Trigonal Cu3AsS3 from first principles

This crystal was modelled from Ag3AsS3 (R3c) by replacing Ag by Cu.

We optimised the atoms and lattice with plane-wave PBEsol in Quantum ESPRESSO, keeping the symmetry. We then ran the hybrid PBE0 (VASP) on the result. For comparison we relaxed it with the machine-learned potential PET-MAD-S 1.6.

Computing times, on virtual CPUs of a shared server
Method | k-points | One run
PBEsol (Quantum ESPRESSO) | 4×4×4 | 4 min on 8 CPUs
PBE0 (VASP) | 2×2×2 | not given
PET-MAD-S 1.6 | n/a | under 1 s on 1 CPU
One run is the wall time to compute the 14-atom cell from scratch, at fixed geometry with those k-points, plus any analysis of its bands, orbitals and charges, which differs between methods.

The formation energy's elemental references include the S8 molecule.

Band gap (eV): PBEsol gives 0.86, PBE0 gives 2.57
Formation energy (eV/atom): PBEsol gives −0.175, PET-MAD-S 1.6 gives −0.237
Volume per atom (Å³): PBEsol gives 17.03, PET-MAD-S 1.6 gives 18.00
Bulk modulus (GPa): PET-MAD-S 1.6 gives 46

In PBEsol the gap is indirect; the valence edge is mainly S p and Cu d.

At 0 K, PET-MAD-S 1.6 finds no imaginary vibration at the zone centre.

data_Cu3AsS3
_symmetry_space_group_name_H-M 'R3c'
_symmetry_Int_Tables_number 161
_cell_length_a 10.193
_cell_length_b 10.193
_cell_length_c 7.951
_cell_angle_alpha 90
_cell_angle_beta 90
_cell_angle_gamma 120
loop_
_atom_site_label
_atom_site_fract_x
_atom_site_fract_y
_atom_site_fract_z
S1 0.2293 0.1169 0.0125
As1 0 0 0.1563
Cu1 0.0213 0.3676 0.0081

Cu has 3 S at 2.21 to 2.26 Å; As has 3 S at 2.32 Å.